Relaxed structures: MnCoPd3Ni3

Biaxial strain was applied to MnCoPd3Ni3 in the (001) plane. Positive strain is tensile. The atoms and the rest of the lattice relaxed, so that the only stress is the imposed one.

MnCoPd3Ni3 (P-4m2), spin-polarized, relaxed in r2SCAN (VASP):
{"group": "P-4m2", "cell": {"a": 3.691, "c": 7.528}, "sites": [["Co", "1d", 0, 0, 0.5], ["Mn", "1a", 0, 0, 0], ["Ni", "1c", 0.5, 0.5, 0.5], ["Ni", "2g", 0, 0.5, 0.7315], ["Pd", "1b", 0.5, 0.5, 0], ["Pd", "2g", 0, 0.5, 0.2647]]}

MnCoPd3Ni3 (P-4m2), -1% biaxial strain in the (001) plane, spin-polarized, relaxed in PBE (VASP):
{"group": "P-4m2", "cell": {"a": 3.691, "c": 7.613}, "sites": [["Co", "1d", 0, 0, 0.5], ["Mn", "1a", 0, 0, 0], ["Ni", "1c", 0.5, 0.5, 0.5], ["Ni", "2g", 0, 0.5, 0.7298], ["Pd", "1b", 0.5, 0.5, 0], ["Pd", "2g", 0, 0.5, 0.2641]]}

MnCoPd3Ni3 (P-4m2), -1% biaxial strain in the (001) plane, spin-polarized, relaxed in r2SCAN (VASP):
{"group": "P-4m2", "cell": {"a": 3.654, "c": 7.611}, "sites": [["Co", "1d", 0, 0, 0.5], ["Mn", "1a", 0, 0, 0], ["Ni", "1c", 0.5, 0.5, 0.5], ["Ni", "2g", 0, 0.5, 0.7317], ["Pd", "1b", 0.5, 0.5, 0], ["Pd", "2g", 0, 0.5, 0.2643]]}

MnCoPd3Ni3 (P-4m2), -2% biaxial strain in the (001) plane, spin-polarized, relaxed in PBE (VASP):
{"group": "P-4m2", "cell": {"a": 3.654, "c": 7.7}, "sites": [["Co", "1d", 0, 0, 0.5], ["Mn", "1a", 0, 0, 0], ["Ni", "1c", 0.5, 0.5, 0.5], ["Ni", "2g", 0, 0.5, 0.7298], ["Pd", "1b", 0.5, 0.5, 0], ["Pd", "2g", 0, 0.5, 0.2637]]}

MnCoPd3Ni3 (P-4m2), -2% biaxial strain in the (001) plane, spin-polarized, relaxed in r2SCAN (VASP):
{"group": "P-4m2", "cell": {"a": 3.617, "c": 7.693}, "sites": [["Co", "1d", 0, 0, 0.5], ["Mn", "1a", 0, 0, 0], ["Ni", "1c", 0.5, 0.5, 0.5], ["Ni", "2g", 0, 0.5, 0.7317], ["Pd", "1b", 0.5, 0.5, 0], ["Pd", "2g", 0, 0.5, 0.264]]}

MnCoPd3Ni3 (P-4m2), -3% biaxial strain in the (001) plane, spin-polarized, relaxed in PBE (VASP):
{"group": "P-4m2", "cell": {"a": 3.616, "c": 7.786}, "sites": [["Co", "1d", 0, 0, 0.5], ["Mn", "1a", 0, 0, 0], ["Ni", "1c", 0.5, 0.5, 0.5], ["Ni", "2g", 0, 0.5, 0.7296], ["Pd", "1b", 0.5, 0.5, 0], ["Pd", "2g", 0, 0.5, 0.2631]]}

MnCoPd3Ni3 (P-4m2), -3% biaxial strain in the (001) plane, spin-polarized, relaxed in r2SCAN (VASP):
{"group": "P-4m2", "cell": {"a": 3.58, "c": 7.778}, "sites": [["Co", "1d", 0, 0, 0.5], ["Mn", "1a", 0, 0, 0], ["Ni", "1c", 0.5, 0.5, 0.5], ["Ni", "2g", 0, 0.5, 0.7315], ["Pd", "1b", 0.5, 0.5, 0], ["Pd", "2g", 0, 0.5, 0.2636]]}

MnCoPd3Ni3 (P-4m2), -3% biaxial strain in the (001) plane, other dimensions held, spin-polarized, relaxed in PBE (VASP):
{"group": "P-4m2", "cell": {"a": 3.616, "c": 7.526}, "sites": [["Co", "1d", 0, 0, 0.5], ["Mn", "1a", 0, 0, 0], ["Ni", "1c", 0.5, 0.5, 0.5], ["Ni", "2g", 0, 0.5, 0.7318], ["Pd", "1b", 0.5, 0.5, 0], ["Pd", "2g", 0, 0.5, 0.2634]]}

MnCoPd3Ni3 (P-4m2), -3% biaxial strain in the (001) plane, other dimensions held, spin-polarized, relaxed in r2SCAN (VASP):
{"group": "P-4m2", "cell": {"a": 3.58, "c": 7.528}, "sites": [["Co", "1d", 0, 0, 0.5], ["Mn", "1a", 0, 0, 0], ["Ni", "1c", 0.5, 0.5, 0.5], ["Ni", "2g", 0, 0.5, 0.7326], ["Pd", "1b", 0.5, 0.5, 0], ["Pd", "2g", 0, 0.5, 0.2637]]}
